Relaxed structures: Li4WO4

A uniaxial stress strained Li4WO4 along [100]. Positive strain is tensile. Indices refer to the conventional cell of the ordered crystal (I4/m). The atoms and the rest of the lattice relaxed, so that the only stress is the imposed one.

Li4WO4 (I4/m), relaxed in PBEsol (VASP):
{"group": "I4/m", "cell": {"a": 7.588, "c": 3.23}, "sites": [["Li", "8h", 0.1586, 0.3341, 0], ["O", "8h", 0.0782, 0.7599, 0], ["W", "2a", 0, 0, 0]]}

Li4WO4 (I4/m), -0.5% uniaxial strain along [100], relaxed in PBEsol (VASP):
{"group": "C2/m", "cell": {"a": 10.716, "b": 3.234, "c": 7.551, "beta": 134.79}, "sites": [["Li", "4i", 0.1585, 0, 0.4937], ["Li", "4i", 0.1663, 0.5, 0.8253], ["O", "4i", 0.078, 0, 0.8363], ["O", "4i", 0.2391, 0, 0.3175], ["W", "2a", 0, 0, 0]]}

Li4WO4 (I4/m), -1% uniaxial strain along [100], relaxed in PBEsol (VASP):
{"group": "C2/m", "cell": {"a": 10.698, "b": 3.24, "c": 7.513, "beta": 134.57}, "sites": [["Li", "4i", 0.1586, 0, 0.4949], ["Li", "4i", 0.1666, 0.5, 0.826], ["O", "4i", 0.0779, 0, 0.8346], ["O", "4i", 0.2382, 0, 0.3167], ["W", "2a", 0, 0, 0]]}

Li4WO4 (I4/m), -1.5% uniaxial strain along [100], relaxed in PBEsol (VASP):
{"group": "C2/m", "cell": {"a": 10.68, "b": 3.246, "c": 7.475, "beta": 134.35}, "sites": [["Li", "4i", 0.1586, 0, 0.4961], ["Li", "4i", 0.1668, 0.5, 0.8267], ["O", "4i", 0.0777, 0, 0.8329], ["O", "4i", 0.2373, 0, 0.316], ["W", "2a", 0, 0, 0]]}

Li4WO4 (I4/m), -1.5% uniaxial strain along [100], other dimensions held, relaxed in PBEsol (VASP):
{"group": "C2/m", "cell": {"a": 10.652, "b": 3.229, "c": 7.475, "beta": 134.57}, "sites": [["Li", "4i", 0.1585, 0, 0.4954], ["Li", "4i", 0.166, 0.5, 0.8252], ["O", "4i", 0.078, 0, 0.8338], ["O", "4i", 0.2391, 0, 0.3179], ["W", "2a", 0, 0, 0]]}
